Relaxed structures: Ga3P2Sb

In Ga3P2Sb, every Ga atom was replaced by B, Al or In. Each began in the structure of Ga3P2Sb, and the atoms and the lattice relaxed within its symmetry.

B3P2Sb (Imm2), relaxed in PBE (VASP):
{"group": "Imm2", "cell": {"a": 3.372, "b": 10.127, "c": 4.798}, "sites": [["B", "2a", 0, 0, 0.9486], ["B", "4d", 0, 0.3163, 0.0239], ["P", "4d", 0, 0.1698, 0.7529], ["Sb", "2b", 0, 0.5, 0.7478]]}

Al3P2Sb (Imm2), relaxed in PBE (VASP):
{"group": "Imm2", "cell": {"a": 4.056, "b": 12.168, "c": 5.735}, "sites": [["Al", "2a", 0, 0, 0.0386], ["Al", "4d", 0, 0.3196, 0.9814], ["P", "4d", 0, 0.1698, 0.2509], ["Sb", "2b", 0, 0.5, 0.2469]]}

Al3P2Sb (Imm2), held on the lattice of Ga3P2Sb, relaxed in PBE (VASP):
{"group": "Imm2", "cell": {"a": 4.057, "b": 12.158, "c": 5.733}, "sites": [["Al", "2a", 0, 0, 0.9614], ["Al", "4d", 0, 0.3196, 0.0187], ["P", "4d", 0, 0.1698, 0.7491], ["Sb", "2b", 0, 0.5, 0.753]]}
